Relaxed structures: ZrTeS4

In ZrTeS4, every Te atom was replaced by Se or W. Each began in the structure of ZrTeS4, and the atoms and the lattice relaxed within its symmetry.

ZrTeS4 (P2/m), relaxed in rev-vdW-DF2 (VASP):
{"group": "P2/m", "cell": {"a": 5.779, "b": 3.723, "c": 6.573, "beta": 90.51}, "sites": [["S", "2m", 0.258, 0, 0.3222], ["S", "2n", 0.2508, 0.5, 0.8406], ["Te", "1f", 0, 0.5, 0.5], ["Zr", "1a", 0, 0, 0]]}

ZrTeS4 (P2/m), relaxed in vdW-DF3-opt1 (Quantum ESPRESSO):
{"group": "P2/m", "cell": {"a": 5.729, "b": 3.713, "c": 6.558, "beta": 90.48}, "sites": [["S", "2m", 0.2601, 0, 0.3217], ["S", "2n", 0.2529, 0.5, 0.8409], ["Te", "1f", 0, 0.5, 0.5], ["Zr", "1a", 0, 0, 0]]}

ZrTeS4 (P2/m), relaxed in vdW-DF-cx (SIESTA):
{"group": "P2/m", "cell": {"a": 5.695, "b": 3.712, "c": 6.551, "beta": 90.44}, "sites": [["S", "2m", 0.2652, 0, 0.3196], ["S", "2n", 0.2567, 0.5, 0.8428], ["Te", "1f", 0, 0.5, 0.5], ["Zr", "1a", 0, 0, 0]]}

ZrSeS4 (P2/m), unstable to distortion according to a learned potential, relaxed in rev-vdW-DF2 (VASP):
{"group": "P2/m", "cell": {"a": 5.738, "b": 3.624, "c": 6.34, "beta": 90.27}, "sites": [["S", "2m", 0.2502, 0, 0.6648], ["S", "2n", 0.2526, 0.5, 0.1751], ["Se", "1f", 0, 0.5, 0.5], ["Zr", "1a", 0, 0, 0]]}

ZrWS4 (P2/m), unstable to distortion according to a learned potential, relaxed in vdW-DF3-opt1 (Quantum ESPRESSO):
{"group": "P2/m", "cell": {"a": 5.784, "b": 3.386, "c": 5.892, "beta": 90.24}, "sites": [["S", "2m", 0.2618, 0, 0.3478], ["S", "2n", 0.2689, 0.5, 0.8201], ["W", "1f", 0, 0.5, 0.5], ["Zr", "1a", 0, 0, 0]]}

ZrWS4 (P2/m), unstable to distortion according to a learned potential, relaxed in vdW-DF-cx (SIESTA):
{"group": "P2/m", "cell": {"a": 5.742, "b": 3.379, "c": 5.883, "beta": 90.25}, "sites": [["S", "2m", 0.2644, 0, 0.3474], ["S", "2n", 0.2717, 0.5, 0.8202], ["W", "1f", 0, 0.5, 0.5], ["Zr", "1a", 0, 0, 0]]}
